Crystal record: HfNbIr2Si2 (Pmn21)

HfNbIr2Si2 was built from TiNbIr2Si2 (Pmn21; itself made from TiIrSi by substitution) by replacing Ti by Hf.

Quantum ESPRESSO relaxed the cell in PBEsol, with GBRV 1.5 ultrasoft PBEsol pseudopotentials, cutoffs of 45 Ry for the orbitals and 360 Ry for the density, and Gaussian smearing of 0.1 eV. A copy was also relaxed with the machine-learned potential PET-OMat-S.

Computing times, on virtual CPUs of a shared server
Method | k-points | One run
PBEsol (Quantum ESPRESSO) | 8×5×4 | 3.4 min on 8 CPUs
r2SCAN (Quantum ESPRESSO) | 8×5×4 | 5.1 min on 16 CPUs
PET-OMat-S | n/a | under 1 s on 1 CPU
One run is the wall time to compute the 12-atom cell from scratch, at fixed geometry with those k-points, plus any analysis of its bands, orbitals and charges, which differs between methods.

The density of states is a broadened average over interpolated bands, and can be 20% or more from the value at the Fermi level itself.

The crystal is orthorhombic (Pmn21). Its primitive cell in fractional coordinates:
a, b, c = 3.841, 6.425, 7.311 Å; α, β, γ = 90°, 90°, 90°
Si 0.5 0.973 0.3781
Si 0.5 0.4828 0.1228
Si 0 0.5172 0.6228
Si 0 0.027 0.8781
Hf 0.5 0.729 0.822
Hf 0 0.271 0.322
Nb 0.5 0.2272 0.6764
Nb 0 0.7728 0.1764
Ir 0.5 0.5988 0.4372
Ir 0.5 0.1036 0.0635
Ir 0 0.8964 0.5635
Ir 0 0.4012 0.9372

Method | Formation energy (eV/atom) | Volume per atom (Å³) | Bulk modulus (GPa) | Density of states within 0.4 eV of E_F (states/eV per atom)
PBEsol | −1.019 | 15.03 | n/a | 0.49
PET-OMat-S | −0.967 | 15.48 | 224 | n/a

It has no band gap in PBEsol, and the states at the Fermi level are mainly Nb d and Ir d.

At 0 K, PET-OMat-S finds no imaginary vibration in a supercell of 48 atoms.